Trigonal MgPd6Ga8 from first principles

The starting structure is a calculated one from the Alexandria database (agm006042513).

We optimised the atoms and lattice with plane-wave r2SCAN in our DFT code, keeping the symmetry. For comparison we relaxed it with PBEsol (our DFT code) and the machine-learned potential SevenNet-l3i5.

Computing times, on virtual CPUs of a shared AMD EPYC server
Method | k-points | One run
r2SCAN (our DFT code) | 6×6×6 | 2.5 min on 1 CPU
r2SCAN (VASP) | 6×6×6 | not given
PBEsol (our DFT code) | 6×6×6 | 75 s on 1 CPU
MS-PBEl (VASP) | 6×6×6 | not given
r2SCAN+SOC (our DFT code) | 6×6×6 | 2.1 min on 6 CPUs
HSE06 (our DFT code) | 6×6×6 | 2.5 min on 16 CPUs
SevenNet-l3i5 | n/a | under 1 s on 1 CPU
One run is the wall time to compute the 15-atom cell from scratch, at fixed geometry with those k-points, plus any analysis of its bands, orbitals and charges, which differs between methods.

The density of states is a broadened average over interpolated bands, and can be 20% or more from the value at the Fermi level itself.

The crystal is trigonal, R-3 (No. 148, hexagonal axes), with a = 7.410 Å, c = 15.468 Å. Its sites are Mg 3a (0, 0, 0); Ga 6c (0, 0, 0.3334), 18f (0.0030, 0.3245, 0.1196); Pd 18f (0.0063, 0.3328, 0.2819).

Property | Method and value
Formation energy (eV/atom) | r2SCAN gives −0.571, PBEsol gives −0.579, SevenNet-l3i5 gives −0.568
Volume per atom (Å³) | r2SCAN gives 16.34, PBEsol gives 16.17, SevenNet-l3i5 gives 17.09
Bulk modulus (GPa) | PBEsol gives 123, SevenNet-l3i5 gives 99
Density of states within 0.4 eV of E_F (states/eV per atom) | r2SCAN gives 0.26, PBEsol gives 0.28
Shear modulus (GPa) | PBEsol gives 44, SevenNet-l3i5 gives 17
Debye temperature from elasticity (K) | PBEsol gives 303, SevenNet-l3i5 gives 193
Highest phonon at Γ (cm⁻¹) | PBEsol gives 324, SevenNet-l3i5 gives 264

It has no band gap in r2SCAN, and the states at the Fermi level are mainly Ga p and Pd d. It has none in HSE06 either.

At 0 K, PBEsol finds no imaginary vibration at the zone centre.